Cubic Ti6TeSe from first principles

This crystal was derived from Ti3Te (Pm-3n) by replacing 50% of the Te by Se in an ordered pattern.

The geometry is from r2SCAN (our DFT code, 500 eV cutoff) under symmetry constraints. Single-point runs followed with LDA+SOC (VASP). Values from the hybrid HSE06 (our DFT code) and PBEsol (our DFT code) follow a separate relaxation.

Computing times, on virtual CPUs of a shared AMD EPYC server
Method | k-points | One run
r2SCAN (our DFT code) | 7×7×7 | 30 s on 1 CPU
r2SCAN (VASP) | 7×7×7 | not given
PBEsol (our DFT code) | 7×7×7 | 14 s on 1 CPU
LDA+SOC (VASP) | 7×7×7 | not given
MS2 (GPAW) | 7×7×7 | not given
HSE06 (our DFT code) | 6×6×6 | 69 s on 4 CPUs
RPA@r2SCAN (VASP) | n/a | not given
One run is the wall time to compute the 8-atom cell from scratch, at fixed geometry with those k-points, plus any analysis of its bands, orbitals and charges, which differs between methods. The RPA's time for a cell covers about twenty starts of its program, on the primitive cell and several k-meshes, which count as one run.

r2SCAN: This metal's shear constants change too much with the k-mesh or smearing to give. HSE06 tends to make a metal's bands too wide and its moments too large, so a GGA is often nearer to measurement. The density of states is a broadened average over interpolated bands, and can be 20% or more from the value at the Fermi level itself.

data_Ti6TeSe
_symmetry_space_group_name_H-M 'Pm-3'
_symmetry_Int_Tables_number 200
_cell_length_a 5.1
_cell_length_b 5.1
_cell_length_c 5.1
_cell_angle_alpha 90
_cell_angle_beta 90
_cell_angle_gamma 90
loop_
_atom_site_label
_atom_site_fract_x
_atom_site_fract_y
_atom_site_fract_z
Ti1 0 0.5 0.2479
Se1 0 0 0
Te1 0.5 0.5 0.5

Method | Formation energy (eV/atom) | Volume per atom (Å³) | Bulk modulus (GPa) | Density of states within 0.4 eV of E_F (states/eV per atom)
r2SCAN | −0.389 | 16.58 | 121 | 1.25
HSE06 | −0.358 | 16.40 | n/a | 1.02
PBEsol | −0.427 | 16.07 | 125 | 1.32
LDA+SOC | n/a | n/a | n/a | 1.37

It has no band gap in r2SCAN, and the states at the Fermi level are mainly Ti d. It has none in HSE06 either.

At 0 K, PBEsol finds no imaginary vibration at the zone centre, though HSE06 finds it unstable against strain. Its r2SCAN energy of mixing from Ti3Te and Ti3Se in the Pm-3n structure is +15 meV/atom. The RPA's numerical error is about 5 meV per atom in a crystal with a clear gap and 15 in one without, or at times three times that, so it doesn't resolve smaller differences. In RPA@r2SCAN (VASP), at the r2SCAN geometry, this crystal's formation energy from the elements is −0.337 eV/atom, and its energy of mixing from Ti3Te and Ti3Se in the Pm-3n structure is 12.1 meV/atom.